Relaxed structures: Fe5Co4Ni

The amount of Mn in Fe5Co4Ni was varied, by putting it in place of one Fe atom (next to 4 Co and 4 Ni) in cells of 20 and 10 atoms. In each cell the atoms and the lattice relaxed.

Mn substituting for Fe (next to 4 Co and 4 Ni) in Fe5Co4Ni (Cmmm), 10% Mn, spin-polarized, relaxed in PBEsol (VASP):
{"group": "C2/m", "cell": {"a": 7.888, "b": 5.661, "c": 10.067, "beta": 101.08}, "sites": [["Co", "8j", 0.0507, 0.2513, 0.2003], ["Co", "8j", 0.1496, 0.25, 0.5995], ["Fe", "2b", 0, 0.5, 0], ["Fe", "4i", 0.1002, 0, 0.4], ["Fe", "4i", 0.1003, 0.5, 0.4001], ["Fe", "4i", 0.1987, 0.5, 0.7981], ["Fe", "4i", 0.1991, 0, 0.798], ["Mn", "2a", 0, 0, 0], ["Ni", "4e", 0.25, 0.25, 0]]}

Mn substituting for Fe (next to 4 Co and 4 Ni) in Fe5Co4Ni (Cmmm), 20% Mn, spin-polarized, relaxed in PBEsol (VASP):
10
Lattice="0 0 -2.8191 -3.9584 0 0 -1.9792 9.9415 0" pbc="T T T"
Ni 0 0 -1.41
Co -1.979 2.019 -1.41
Co -3.958 3.987 -1.41
Co -1.979 5.954 -1.41
Co -3.958 7.923 -1.41
Mn -1.979 0 0
Fe -3.958 2.018 0
Fe -1.979 3.982 0
Fe -3.958 5.96 0
Fe -1.979 7.924 0
